Relaxed structures: MgCd5SeTe5

In MgCd5SeTe5, one Se atom in 4 was replaced by P or Br. All runs used one cell of 48 atoms, in which the atoms and the lattice relaxed.

MgCd5SeTe5 (Pm), relaxed in r2SCAN:
{"group": "Pm", "cell": {"a": 7.914, "b": 4.58, "c": 11.199, "beta": 90.11}, "sites": [["Cd", "1a", 0.3334, 0, 0.6711], ["Cd", "1a", 0.6665, 0, 0.3198], ["Cd", "1b", 0.1683, 0.5, 0.331], ["Cd", "1b", 0.5115, 0.5, 0.0088], ["Cd", "1b", 0.835, 0.5, 0.6629], ["Mg", "1a", 0.9827, 0, 0.007], ["Se", "1a", 0.6697, 0, 0.0806], ["Te", "1a", 0.3367, 0, 0.4174], ["Te", "1a", 0.9975, 0, 0.7558], ["Te", "1b", 0.1635, 0.5, 0.079], ["Te", "1b", 0.504, 0.5, 0.7559], ["Te", "1b", 0.8311, 0.5, 0.4107]]}

MgCd5SeTe5 (Pm), relaxed in r2SCAN+D4:
{"group": "Pm", "cell": {"a": 7.881, "b": 4.56, "c": 11.152, "beta": 90.13}, "sites": [["Cd", "1a", 0.3335, 0, 0.6711], ["Cd", "1a", 0.6664, 0, 0.3197], ["Cd", "1b", 0.1683, 0.5, 0.3309], ["Cd", "1b", 0.5115, 0.5, 0.0091], ["Cd", "1b", 0.8351, 0.5, 0.6628], ["Mg", "1a", 0.9827, 0, 0.007], ["Se", "1a", 0.6697, 0, 0.0805], ["Te", "1a", 0.3368, 0, 0.4175], ["Te", "1a", 0.9976, 0, 0.756], ["Te", "1b", 0.1634, 0.5, 0.0788], ["Te", "1b", 0.504, 0.5, 0.756], ["Te", "1b", 0.831, 0.5, 0.4107]]}

P substituting for Se in MgCd5SeTe5 (Pm), 1 in 4, relaxed in r2SCAN:
48
Lattice="-7.8977 9.1248 -0.0058 -7.8977 -9.1248 -0.0058 7.9058 0 11.2051" pbc="T T T"
Mg -8.046 -4.561 0.092
Cd -3.847 -2.309 0.122
Mg -8.074 0 0.102
Mg -0.13 0 0.103
Cd -3.847 2.309 0.122
Mg -8.046 4.561 0.092
Cd -11.671 -2.085 0.168
Cd -11.671 2.085 0.168
Te -6.595 -6.836 0.861
Se -10.521 -4.531 0.884
Te -6.594 -2.283 0.883
P -10.452 0 0.883
Se -2.615 0 0.899
Te -6.594 2.283 0.883
Se -10.521 4.531 0.884
Te -6.595 6.836 0.861
Cd -10.517 0 3.378
Cd -2.618 -4.58 3.552
Cd -2.636 0 3.568
Cd -2.618 4.58 3.552
Cd -6.564 -6.867 3.671
Cd -6.592 -2.291 3.698
Cd -6.592 2.291 3.698
Cd -6.564 6.867 3.671
Te -9.25 -2.256 4.613
Te -1.334 -2.284 4.603
Te -9.25 2.256 4.613
Te -1.334 2.284 4.603
Te -5.236 -4.572 4.662
Te -5.247 0 4.668
Te 2.698 0 4.668
Te -5.236 4.572 4.662
Cd -1.296 -6.84 7.434
Cd -1.337 -2.27 7.429
Cd -1.337 2.27 7.429
Cd -1.296 6.84 7.434
Cd -5.265 -4.566 7.497
Cd -5.238 0 7.507
Cd 2.636 0 7.498
Cd -5.265 4.566 7.497
Te -0.021 -4.547 8.47
Te -3.939 -2.295 8.493
Te 3.979 -2.278 8.481
Te -7.905 0 8.468
Te -0.014 0 8.461
Te -3.939 2.295 8.493
Te 3.979 2.278 8.481
Te -0.021 4.547 8.47

P substituting for Se in MgCd5SeTe5 (Pm), 1 in 4, relaxed in PBEsol:
48
Lattice="-7.8321 9.0353 -0.0024 -7.8321 -9.0353 -0.0024 7.8355 0 11.0913" pbc="T T T"
Mg -7.987 -4.513 0.102
Cd -3.815 -2.285 0.115
Mg -8.016 0 0.108
Mg -0.133 0 0.11
Cd -3.815 2.285 0.115
Mg -7.987 4.513 0.102
Cd -11.576 -2.072 0.163
Cd -11.576 2.072 0.163
Te -6.524 -6.767 0.856
Se -10.459 -4.483 0.885
Te -6.527 -2.257 0.881
P -10.384 0 0.884
Se -2.613 0 0.897
Te -6.527 2.257 0.881
Se -10.459 4.483 0.885
Te -6.524 6.767 0.856
Cd -10.435 0 3.359
Cd -2.601 -4.536 3.526
Cd -2.621 0 3.541
Cd -2.601 4.536 3.526
Cd -6.509 -6.8 3.639
Cd -6.509 6.8 3.639
Cd -6.537 -2.268 3.668
Cd -6.537 2.268 3.668
Te -5.194 -4.528 4.621
Te -1.321 -2.262 4.552
Te -9.173 -2.231 4.568
Te -5.205 0 4.63
Te 2.679 0 4.623
Te -9.173 2.231 4.568
Te -1.321 2.262 4.552
Te -5.194 4.528 4.621
Cd -1.328 -2.247 7.349
Cd -1.328 2.247 7.349
Cd -1.286 -6.772 7.357
Cd -5.222 -4.522 7.426
Cd -5.195 0 7.438
Cd 2.612 0 7.422
Cd -5.222 4.522 7.426
Cd -1.286 6.772 7.357
Te -0.021 -4.5 8.377
Te -3.904 -2.273 8.41
Te 3.949 -2.255 8.391
Te -7.838 0 8.379
Te -0.014 0 8.367
Te -3.904 2.273 8.41
Te 3.949 2.255 8.391
Te -0.021 4.5 8.377

Br substituting for Se in MgCd5SeTe5 (Pm), 1 in 4, relaxed in r2SCAN:
48
Lattice="-7.9378 9.2374 -0.0004 -7.9378 -9.2374 -0.0004 7.9384 0 11.2366" pbc="T T T"
Cd -11.923 -2.605 0.037
Mg -0.153 0 0.044
Cd -11.923 2.605 0.037
Mg -8.076 -4.632 0.068
Cd -3.85 -2.258 0.089
Mg -7.96 0 0.053
Cd -3.85 2.258 0.089
Mg -8.076 4.632 0.068
Te -6.681 -6.942 0.89
Se -10.535 -4.707 0.928
Te -6.638 -2.33 0.866
Br -10.457 0 0.947
Se -2.602 0 0.913
Te -6.638 2.33 0.866
Se -10.535 4.707 0.928
Te -6.681 6.942 0.89
Cd -2.655 -4.583 3.607
Cd -2.626 0 3.592
Cd -2.655 4.583 3.607
Cd -6.619 -6.898 3.715
Cd -6.578 -2.294 3.691
Cd -6.578 2.294 3.691
Cd -6.619 6.898 3.715
Cd -10.569 0 3.911
Te -9.255 -2.356 4.624
Te -1.342 -2.299 4.643
Te -1.342 2.299 4.643
Te -9.255 2.356 4.624
Te -5.278 -4.61 4.668
Te -5.258 0 4.665
Te 2.615 0 4.672
Te -5.278 4.61 4.668
Cd -1.315 -6.915 7.468
Cd -5.279 -4.609 7.517
Cd -1.294 -2.324 7.471
Cd -5.313 0 7.517
Cd 2.647 0 7.533
Cd -1.294 2.324 7.471
Cd -5.279 4.609 7.517
Cd -1.315 6.915 7.468
Te -0.007 -4.626 8.493
Te -3.944 -2.295 8.466
Te 3.982 -2.312 8.472
Te -7.973 0 8.471
Te -0.025 0 8.492
Te -3.944 2.295 8.466
Te 3.982 2.312 8.472
Te -0.007 4.626 8.493

Br substituting for Se in MgCd5SeTe5 (Pm), 1 in 4, relaxed in PBEsol:
48
Lattice="-7.8686 9.1547 0.0054 -7.8686 -9.1547 0.0054 7.8609 0 11.1105" pbc="T T T"
Cd -11.806 -2.562 0.046
Mg -0.159 0 0.045
Cd -11.806 2.562 0.046
Mg -8.008 -4.594 0.077
Cd -3.824 -2.239 0.09
Mg -7.911 0 0.065
Cd -3.824 2.239 0.09
Mg -8.008 4.594 0.077
Te -6.603 -6.883 0.888
Se -10.464 -4.665 0.93
Te -6.572 -2.308 0.865
Br -10.422 0 0.942
Se -2.603 0 0.913
Te -6.572 2.308 0.865
Se -10.464 4.665 0.93
Te -6.603 6.883 0.888
Cd -2.64 -4.544 3.579
Cd -2.611 0 3.566
Cd -2.64 4.544 3.579
Cd -6.559 -6.836 3.685
Cd -6.522 -2.272 3.663
Cd -6.522 2.272 3.663
Cd -6.559 6.836 3.685
Cd -10.489 0 3.871
Te -5.235 -4.567 4.631
Te -9.178 -2.335 4.571
Te -1.332 -2.28 4.584
Te -5.215 0 4.629
Te 2.584 0 4.629
Te -9.178 2.335 4.571
Te -1.332 2.28 4.584
Te -5.235 4.567 4.631
Cd -1.307 -6.854 7.378
Cd -5.232 -4.569 7.448
Cd -1.282 -2.304 7.383
Cd -5.265 0 7.449
Cd -1.282 2.304 7.383
Cd -5.232 4.569 7.448
Cd -1.307 6.854 7.378
Cd 2.624 0 7.456
Te -0.008 -4.586 8.388
Te -3.905 -2.275 8.374
Te 3.948 -2.291 8.378
Te -7.906 0 8.37
Te -0.029 0 8.387
Te -3.905 2.275 8.374
Te 3.948 2.291 8.378
Te -0.008 4.586 8.388

Br substituting for Se in MgCd5SeTe5 (Pm), 1 in 4, relaxed in r2SCAN+D4:
48
Lattice="-7.9015 9.1989 0.0017 -7.9015 -9.1989 0.0017 7.8991 0 11.1811" pbc="T T T"
Mg -0.153 0 0.044
Mg -8.036 -4.618 0.071
Cd -11.846 -2.565 0.06
Cd -3.835 -2.25 0.09
Mg -7.925 0 0.054
Cd -3.835 2.25 0.09
Cd -11.846 2.565 0.06
Mg -8.036 4.618 0.071
Te -6.646 -6.916 0.883
Se -10.485 -4.691 0.924
Te -6.609 -2.321 0.859
Br -10.425 0 0.937
Se -2.593 0 0.908
Te -6.609 2.321 0.859
Se -10.485 4.691 0.924
Te -6.646 6.916 0.883
Cd -2.646 -4.563 3.589
Cd -2.618 0 3.576
Cd -2.646 4.563 3.589
Cd -6.591 -6.87 3.696
Cd -6.55 -2.286 3.674
Cd -6.55 2.286 3.674
Cd -6.591 6.87 3.696
Cd -10.528 0 3.881
Te -9.217 -2.347 4.599
Te -1.339 -2.289 4.62
Te -5.238 0 4.645
Te -9.217 2.347 4.599
Te -1.339 2.289 4.62
Te -5.256 -4.592 4.651
Te 2.598 0 4.651
Te -5.256 4.592 4.651
Cd -1.309 -6.886 7.428
Cd -1.293 -2.314 7.435
Cd -1.293 2.314 7.435
Cd -1.309 6.886 7.428
Cd -5.255 -4.587 7.488
Cd -5.289 0 7.486
Cd 2.63 0 7.497
Cd -5.255 4.587 7.488
Te -3.928 -2.284 8.435
Te 3.963 -2.302 8.431
Te -7.94 0 8.433
Te -3.928 2.284 8.435
Te 3.963 2.302 8.431
Te -0.01 -4.605 8.454
Te -0.03 0 8.452
Te -0.01 4.605 8.454
